GeIBr2 (C2/m)

The starting structure is a calculated one, made by putting other elements into a structure from the Materials Project or the Crystallography Open Database and relaxing it with the learned potential PET-OMat.

Method
Structure relaxed by HSE06+D3 in the program VASP. Relaxed separately: r2SCAN+D3(BJ) (our DFT code) and the machine-learned potential PET-OMat-S+D3(BJ).

Computing times, on virtual CPUs of a shared AMD EPYC server
Method | k-points | One run
HSE06+D3 (VASP) | 2×2×2 | not given
r2SCAN+D3(BJ) (our DFT code) | 5×5×4 | 76 s on 1 CPU
r2SCAN+rVV10 (our DFT code) | 5×5×4 | 45 s on 1 CPU
MS1 (VASP) | 5×5×4 | not given
RS-DDH (our DFT code) | 3×3×2 | 75 s on 1 CPU
HSE06+BSE (VASP) | 5×5×4 | not given
PET-OMat-S+D3(BJ) | n/a | under 1 s on 1 CPU
One run is the wall time to compute the 8-atom cell from scratch, at fixed geometry with those k-points, plus any analysis of its bands, orbitals and charges, which differs between methods. One run of RS-DDH (our DFT code) leaves out the run for its permittivity. Semilocal runs correct the energies, forces and stresses of HSE06+D3 (VASP) for a coarse k-mesh, and a single run's time leaves them out. The time of a method with +BSE in its name includes its semilocal bands and screening, but not the run whose gap it borrows.

Spin-orbit coupling is left out of the properties listed below, though the crystal holds I. The formation energy's elemental references include the Br2 molecule and the I2 molecule. HSE06+D3 (VASP): In tests on layered crystals, this functional mostly had a layer's own lattice within 1%, but put the layers 2 to 3% too far apart. The HSE06+D3 k-mesh is coarse, which can put its gap about 0.1 eV off.

Structure
data_GeIBr2
_symmetry_space_group_name_H-M 'C2/m'
_symmetry_Int_Tables_number 12
_cell_length_a 7.236
_cell_length_b 12.022
_cell_length_c 8.204
_cell_angle_alpha 90
_cell_angle_beta 109.61
_cell_angle_gamma 90
loop_
_atom_site_label
_atom_site_fract_x
_atom_site_fract_y
_atom_site_fract_z
Ge1 0.0475 0 0.1585
Br1 0.235 0.1552 0.2616
I1 0.7499 0 0.2472

Stability
At 0 K, HSE06+D3 finds no imaginary vibration at the zone centre, though local-orbital optB88-vdW in the program CP2K finds almost no stiffness against one strain.

Properties
Method | Band gap (eV) | Formation energy (eV/atom) | Volume per atom (Å³) | Bulk modulus (GPa)
HSE06+D3 | 3.25 | n/a | 42.01 | n/a
r2SCAN+D3(BJ) | 2.46 | −0.760 | 38.33 | n/a
PET-OMat-S+D3(BJ) | n/a | −0.761 | 37.95 | 7

In HSE06+D3 the gap is indirect; the valence edge is mainly I p; the conduction edge is mainly Ge s, Br p and I p. The hybrid RS-DDH in our DFT code disagrees on the band gap, giving 4.35 eV. rVV10 in our DFT code disagrees on the band gap, giving 1.57 eV. Excitons were added by the Bethe-Salpeter equation (HSE06+BSE, in VASP), on r2SCAN bands moved rigidly to the gap of HSE06+D3. In tests, such excitons' binding energies lay 10 to 90% above those of published calculations. The ions are held still. In a polar crystal their screening weakens the real binding, at times severalfold if it is well under 1 eV. HSE06's gap is often 1 to 3 eV too narrow in a wide-gap crystal, and about 1 eV in a thin film, which puts the excitons too low by as much, and an index up to 15% too high. In HSE06+BSE, the lowest direct exciton's binding energy is 1.37 eV and the lowest bright exciton's energy is 2.52 eV. The binding energy counts from the smallest direct gap, and that exciton is dark or weak.